Relaxed structures: PdNi3GeSi

In PdNi3GeSi, every Pd atom was replaced by Co or Pt. Each began in the structure of PdNi3GeSi, and the atoms and the lattice relaxed within its symmetry.

PtNi3GeSi (P3m1), unstable to distortion according to a learned potential, relaxed in r2SCAN (VASP):
{"group": "P3m1", "cell": {"a": 3.976, "c": 5.267}, "sites": [["Ge", "1b", "1/3", "2/3", 0.2314], ["Ni", "1a", 0, 0, 0.2265], ["Ni", "1b", "1/3", "2/3", 0.7682], ["Ni", "1c", "2/3", "1/3", 0.9978], ["Pt", "1c", "2/3", "1/3", 0.5072], ["Si", "1a", 0, 0, 0.7689]]}

CoNi3GeSi (P3m1), held on the lattice of PdNi3GeSi, relaxed in PBEsol (VASP):
{"group": "P3m1", "cell": {"a": 3.963, "c": 5.228}, "sites": [["Co", "1c", "2/3", "1/3", 0.5056], ["Ge", "1b", "1/3", "2/3", 0.2705], ["Ni", "1a", 0, 0, 0.2366], ["Ni", "1b", "1/3", "2/3", 0.7589], ["Ni", "1c", "2/3", "1/3", 0.9934], ["Si", "1a", 0, 0, 0.735]]}
